Computed properties of Rb2WClI3Br2 (Cm)

Rb2WClI3Br2 was built from Rb2WClBr5 (I4mm) by replacing 60% of the Br by I in an ordered pattern.

Structure relaxed by r2SCAN in our DFT code. Relaxed separately: PBEsol (our DFT code), the machine-learned potential PET-MAD-S 1.6 and mBEEF (VASP).

Computing times, on virtual CPUs of a shared AMD EPYC server
Method | k-points | One run
r2SCAN (our DFT code) | 6×6×6 | 4 min on 1 CPU
r2SCAN (VASP) | 6×6×6 | not given
PBEsol (our DFT code) | 6×6×6 | 2.3 min on 1 CPU
mBEEF (VASP) | 6×6×6 | not given
LAK (VASP) | 6×6×6 | not given
HSE06 (our DFT code) | 6×6×6 | 5 min on 12 CPUs
PET-MAD-S 1.6 | n/a | under 1 s on 1 CPU
One run is the wall time to compute the 9-atom cell from scratch, at fixed geometry with those k-points, plus any analysis of its bands, orbitals and charges, which differs between methods.

The formation energy's elemental references include the Br2 molecule and the I2 molecule. mBEEF is a meta-GGA that was fitted to molecules, solids and adsorption together. The density of states is a broadened average over interpolated bands, and can be 20% or more from the value at the Fermi level itself.

The crystal is monoclinic (Cm). Its primitive cell in extended XYZ format, in Å:
9
Lattice="-4.037 4.0716 5.0542 4.0716 -4.037 5.0542 4.0008 4.0008 -5.03" pbc="T T T"
Cl 3.764 3.764 4.866
Br 0.242 0.242 5.102
Br 2.206 2.206 2.204
I 2.054 5.969 2.538
I 1.897 1.897 -2.136
I 5.969 2.054 2.538
Rb 3.876 0.195 5.072
Rb 0.195 3.876 5.072
W 4 4 2.55

Property | r2SCAN | PBEsol | PET-MAD-S 1.6 | mBEEF
Formation energy (eV/atom) | −1.161 | −1.046 | −1.169 | −1.058
Volume per atom (Å³) | 36.59 | 34.44 | 35.95 | 38.39
Bulk modulus (GPa) | n/a | 12 | 12 | n/a
Density of states within 0.4 eV of E_F (states/eV per atom) | 0.81 | 0.79 | n/a | 0.85
Shear modulus (GPa) | n/a | 5 | 7 | n/a
Debye temperature from elasticity (K) | n/a | 105 | 118 | n/a

It has no band gap in r2SCAN, and the states at the Fermi level are mainly W d.

At 0 K, PBEsol finds no imaginary vibration at the zone centre.